Crystal record: Rb2Sb2TeSe3 (P1)

This crystal was derived from Rb2Sb2SSe3 (P1) by replacing S by Te.

How was it computed?
r2SCAN: meta-GGA DFT (VASP), gave the structure
HSE06: hybrid DFT (VASP), at the r2SCAN geometry
PBEsol: plane-wave DFT (VASP), relaxed for itself

Computing times, on virtual CPUs of a shared Intel Xeon server
Method | k-points | One run
r2SCAN (VASP) | 4×4×4 | not given
PBEsol (VASP) | 4×4×4 | not given
MS2 (GPAW) | 4×4×4 | 10 min on 4 CPUs
mTASK (VASP) | 4×4×4 | not given
M06 (VASP) | 2×2×2 | not given
HSE06 (VASP) | 2×2×2 | not given
One run is the wall time to compute the 8-atom cell from scratch, at fixed geometry with those k-points, plus any analysis of its bands, orbitals and charges, which differs between methods.

Spin-orbit coupling is left out of the properties listed below, though the crystal holds Sb and Te.

Where are the atoms?
The crystal is triclinic (P1). Its primitive cell in POSCAR format:
Rb2Sb2TeSe3
1.0
7.1778 -0.0356 -0.1716
-0.7413 6.8046 0.1778
-2.6488 -2.5341 6.3988
Te Se Rb Sb
1 3 2 2
Direct
0.5288 0.0377 0.0473
0.3836 0.2177 0.5401
0.7705 0.6254 0.4516
0.9202 0.4991 0.9765
0.9985 0.0067 0.9776
0.2931 0.6886 0.4872
0.571 0.4292 0.995
0.736 0.2789 0.5226

What does the calculation predict?
Property | Method and value
Band gap (eV) | r2SCAN gives 1.54, HSE06 gives 1.97, PBEsol gives 1.17
Formation energy (eV/atom) | r2SCAN gives −0.761, PBEsol gives −0.605
Volume per atom (Å³) | r2SCAN gives 39.02, PBEsol gives 37.40
Bulk modulus (GPa) | r2SCAN gives 12, PBEsol gives 12
Harmonic-mean electron mass (m_e) | r2SCAN gives 0.477, PBEsol gives 0.436
Shear modulus (GPa) | r2SCAN gives 5, PBEsol gives 5

In r2SCAN the gap is indirect; the valence edge is mainly Se p and Te p. M06 typically makes a semiconductor's gap 0.5 eV too wide. The hybrid M06 in the program VASP disagrees on the band gap, giving 2.52 eV.

What is known of its stability?
At 0 K, PBEsol finds no imaginary vibration at the zone centre.